Computed properties of NbSn2Te2S2Se2 (Cm)

NbSn2Te2S2Se2 was modelled from NbSn2S4Se2 (C2/m; itself made from SnS2 by substitution) by replacing 50% of the S by Te in an ordered pattern.

r2SCAN+D3(BJ): meta-GGA DFT (our DFT code), gave the structure
HSE06+D3(BJ): hybrid DFT (our DFT code), at the r2SCAN+D3(BJ) geometry
rVV10: plane-wave DFT (our DFT code), relaxed for itself
OFR2: meta-GGA DFT (VASP), at the r2SCAN+D3(BJ) geometry

Computing times, on virtual CPUs of a shared AMD EPYC server
Method | k-points | One run
r2SCAN+D3(BJ) (our DFT code) | 8×8×4 | 4 min on 1 CPU
r2SCAN+D3(BJ) (VASP) | 8×8×4 | not given
rVV10 (our DFT code) | 8×8×4 | 2.6 min on 1 CPU
OFR2 (VASP) | 8×8×4 | not given
r2SCAN (our DFT code) | 8×8×4 | 2.3 min on 1 CPU
HSE06+D3(BJ) (our DFT code) | 8×8×4 | 2.7 min on 12 CPUs
One run is the wall time to compute the 9-atom cell from scratch, at fixed geometry with those k-points, plus any analysis of its bands, orbitals and charges, which differs between methods.

The formation energy's elemental references include the S8 molecule. HSE06+D3(BJ) tends to make a metal's bands too wide and its moments too large, so a GGA is often nearer to measurement. OFR2 is an orbital-free form of r2SCAN, made for metals, which takes the density's Laplacian in place of the kinetic energy density. The density of states is a broadened average over interpolated bands, and can be 20% or more from the value at the Fermi level itself.

Property | r2SCAN+D3(BJ) | HSE06+D3(BJ) | rVV10 | OFR2
Formation energy (eV/atom) | −0.509 | n/a | −0.423 | n/a
Volume per atom (Å³) | 27.25 | n/a | 28.00 | n/a
Density of states within 0.4 eV of E_F (states/eV per atom) | 0.29 | 0.20 | 0.40 | 0.33

It has no band gap in r2SCAN+D3(BJ), and the states at the Fermi level are mainly Nb d and Te p. It has none in HSE06+D3(BJ) either.

{"space_group": "Cm (No. 8)", "abc_angstrom": [14.203, 3.792, 9.443], "angles": [90, 105.36, 90], "sites": [["S", "2a", 0.3654, 0, 0.4676], ["Te", "2a", 0.6323, 0, 0.5124], ["S", "2a", 0.3157, 0, 0.8771], ["Te", "2a", 0.6809, 0, 0.1337], ["Se", "2a", 0.0291, 0, 0.7811], ["Se", "2a", 0.9778, 0, 0.2281], ["Nb", "2a", 0.9761, 0, 0.5134], ["Sn", "2a", 0.3372, 0, 0.159], ["Sn", "2a", 0.6855, 0, 0.8275]]}